Relaxed structures: HfSn2SiO8

One point defect at a time was put into HfSn2SiO8: O vacancy (next to 1 Si); O vacancy (next to 1 Si and 2 Sn). The perfect cell has 24 atoms. Its lattice was held, and the atoms relaxed.

HfSn2SiO8 (Immm), relaxed in r2SCAN+D3(BJ)-ATM:
{"group": "Immm", "cell": {"a": 6.151, "b": 6.518, "c": 6.63}, "sites": [["Hf", "2b", 0, 0.5, 0.5], ["O", "4i", 0, 0, 0.2942], ["O", "4j", 0, 0.5, 0.1983], ["O", "8n", 0.2174, 0.182, 0], ["Si", "2a", 0, 0, 0], ["Sn", "4f", 0.248, 0.5, 0]]}

A neutral O vacancy (next to 1 Si) in HfSn2SiO8 (Immm), 24-atom cell, relaxed in HSE06:
23
Lattice="6.1409 0 0 0 0 -6.5294 0 6.6412 0" pbc="T T T"
O 1.675 3.321 -6.19
O 4.27 3.321 -5.808
Hf 6.078 3.321 -5.125
Si 2.853 3.321 -5.035
Sn 1.485 0 -4.785
Sn 4.588 0 -4.822
O 6.104 1.338 -4.799
O 3.026 1.366 -4.838
O 3.026 5.275 -4.838
O 6.104 5.304 -4.799
O 1.723 3.321 -3.793
O 4.828 0 -2.752
O 1.367 0 -2.734
Sn 4.722 3.321 -2.356
O 3.172 2.03 -1.72
Sn 1.607 3.321 -1.722
O 3.172 4.611 -1.72
Si 0.041 0 -1.549
Hf 3.114 0 -1.521
O 0.057 1.949 -1.521
O 0.057 4.693 -1.521
O 4.833 0 -0.354
O 1.377 0 -0.34

A neutral O vacancy (next to 1 Si) in HfSn2SiO8 (Immm), 24-atom cell, relaxed in PBEsol:
23
Lattice="6.1667 0 0 0 0 -6.5397 0 6.6525 0" pbc="T T T"
O 1.704 3.326 -6.221
O 4.296 3.326 -5.847
Hf 6.121 3.326 -5.203
Si 2.88 3.326 -5.044
Sn 1.492 0 -4.772
Sn 4.61 0 -4.811
O 3.043 1.381 -4.841
O 6.129 1.355 -4.789
O 3.043 5.272 -4.841
O 6.129 5.297 -4.789
O 1.699 3.326 -3.826
O 1.375 0 -2.717
O 4.843 0 -2.737
Sn 4.743 3.326 -2.394
O 3.182 2.022 -1.745
Sn 1.613 3.326 -1.75
O 3.182 4.63 -1.745
Si 0.037 0 -1.538
Hf 3.125 0 -1.496
O 0.046 1.952 -1.492
O 0.046 4.7 -1.492
O 1.387 0 -0.326
O 4.848 0 -0.343

A neutral O vacancy (next to 1 Si) in HfSn2SiO8 (Immm), 24-atom cell, relaxed in r2SCAN:
23
Lattice="6.1567 0 0 0 0 -6.5315 0 6.6439 0" pbc="T T T"
O 1.689 3.322 -6.203
O 4.281 3.322 -5.831
Hf 6.096 3.322 -5.162
Si 2.865 3.322 -5.041
Sn 1.49 0 -4.777
Sn 4.602 0 -4.814
O 6.121 1.345 -4.795
O 3.037 1.373 -4.84
O 3.037 5.271 -4.84
O 6.121 5.299 -4.795
O 1.719 3.322 -3.805
O 1.37 0 -2.725
O 4.839 0 -2.745
Sn 4.734 3.322 -2.369
O 3.179 2.025 -1.726
Sn 1.611 3.322 -1.734
O 3.179 4.618 -1.726
Si 0.039 0 -1.542
Hf 3.121 0 -1.504
O 0.052 1.948 -1.506
O 0.052 4.696 -1.506
O 1.381 0 -0.331
O 4.845 0 -0.346

A neutral O vacancy (next to 1 Si) in HfSn2SiO8 (Immm), 24-atom cell, relaxed in r2SCAN+D3(BJ)-ATM:
23
Lattice="6.1511 0 0 0 0 -6.518 0 6.6301 0" pbc="T T T"
O 1.691 3.315 -6.196
O 4.276 3.315 -5.833
Hf 6.09 3.315 -5.164
Si 2.866 3.315 -5.033
Sn 1.489 0 -4.762
Sn 4.599 0 -4.799
O 6.116 1.344 -4.78
O 3.036 1.372 -4.83
O 3.036 5.258 -4.83
O 6.116 5.286 -4.78
O 1.715 3.315 -3.801
O 1.369 0 -2.716
O 4.834 0 -2.736
Sn 4.729 3.315 -2.369
O 3.176 2.02 -1.727
Sn 1.609 3.315 -1.735
O 3.176 4.61 -1.727
Si 0.037 0 -1.536
Hf 3.118 0 -1.493
O 0.05 1.944 -1.498
O 0.05 4.686 -1.498
O 1.378 0 -0.325
O 4.841 0 -0.34

A neutral O vacancy (next to 1 Si and 2 Sn) in HfSn2SiO8 (Immm), 24-atom cell, relaxed in HSE06:
23
Lattice="6.1409 0 0 0 0 -6.5294 0 6.6412 0" pbc="T T T"
O 1.774 3.23 -6.117
O 4.337 3.23 -6.117
Hf 6.126 3.413 -5.062
O 3.056 5.221 -4.98
Si 3.056 3.567 -4.935
Sn 1.568 0.122 -4.788
Sn 4.543 0.122 -4.788
O 6.126 1.398 -4.792
O 6.126 5.403 -4.825
O 1.739 3.286 -3.778
O 4.372 3.286 -3.778
O 1.314 6.596 -2.718
O 4.797 6.596 -2.718
O 3.056 1.95 -1.713
Sn 1.542 3.27 -1.705
Sn 4.569 3.27 -1.705
O 3.056 4.592 -1.669
Si 6.126 0.119 -1.566
O 6.126 1.909 -1.617
O 6.126 4.535 -1.507
Hf 3.056 6.583 -1.475
O 1.298 0.022 -0.372
O 4.813 0.022 -0.372

A neutral O vacancy (next to 1 Si and 2 Sn) in HfSn2SiO8 (Immm), 24-atom cell, relaxed in PBEsol:
23
Lattice="6.1667 0 0 0 0 -6.5397 0 6.6525 0" pbc="T T T"
O 1.807 3.179 -6.173
O 4.33 3.179 -6.173
Hf 6.152 3.466 -5.253
O 3.068 5.265 -5.145
Si 3.068 3.592 -4.995
O 6.152 5.418 -4.814
Sn 1.568 0.15 -4.714
Sn 4.569 0.15 -4.714
O 6.152 1.463 -4.731
O 1.73 3.358 -3.846
O 4.407 3.358 -3.846
O 1.32 6.527 -2.653
O 4.817 6.527 -2.653
O 3.068 1.902 -1.819
Sn 1.554 3.258 -1.777
Sn 4.582 3.258 -1.777
O 6.152 1.899 -1.663
O 3.068 4.6 -1.691
Si 6.152 0.132 -1.528
O 6.152 4.471 -1.273
Hf 3.068 6.568 -1.336
O 1.293 0.074 -0.322
O 4.843 0.074 -0.322

A neutral O vacancy (next to 1 Si and 2 Sn) in HfSn2SiO8 (Immm), 24-atom cell, relaxed in r2SCAN:
23
Lattice="6.1567 0 0 0 0 -6.5315 0 6.6439 0" pbc="T T T"
O 1.791 3.209 -6.144
O 4.336 3.209 -6.144
Hf 6.142 3.431 -5.15
Si 3.063 3.577 -4.96
O 3.063 5.235 -5.046
Sn 1.572 0.134 -4.751
Sn 4.555 0.134 -4.751
O 6.142 1.424 -4.758
O 6.142 5.405 -4.816
O 1.738 3.315 -3.807
O 4.388 3.315 -3.807
O 1.317 6.565 -2.688
O 4.81 6.565 -2.688
O 3.063 1.931 -1.76
Sn 1.548 3.265 -1.74
Sn 4.579 3.265 -1.74
O 3.063 4.595 -1.68
O 6.142 1.902 -1.627
Si 6.142 0.121 -1.547
O 6.142 4.518 -1.418
Hf 3.063 6.576 -1.41
O 1.296 0.041 -0.345
O 4.83 0.041 -0.345

A neutral O vacancy (next to 1 Si and 2 Sn) in HfSn2SiO8 (Immm), 24-atom cell, relaxed in r2SCAN+D3(BJ)-ATM:
23
Lattice="6.1511 0 0 0 0 -6.518 0 6.6301 0" pbc="T T T"
O 1.795 3.188 -6.142
O 4.327 3.188 -6.142
Hf 6.136 3.434 -5.171
O 3.061 5.23 -5.069
Si 3.061 3.572 -4.962
O 6.136 5.398 -4.801
Sn 1.571 0.141 -4.725
Sn 4.55 0.141 -4.725
O 6.136 1.432 -4.731
O 1.735 3.321 -3.81
O 4.386 3.321 -3.81
O 1.315 6.536 -2.669
O 4.806 6.536 -2.669
O 3.061 1.917 -1.779
Sn 1.547 3.254 -1.749
Sn 4.574 3.254 -1.749
O 3.061 4.584 -1.68
O 6.136 1.896 -1.634
Si 6.136 0.121 -1.535
O 6.136 4.497 -1.374
Hf 3.061 6.557 -1.379
O 1.292 0.052 -0.331
O 4.83 0.052 -0.331
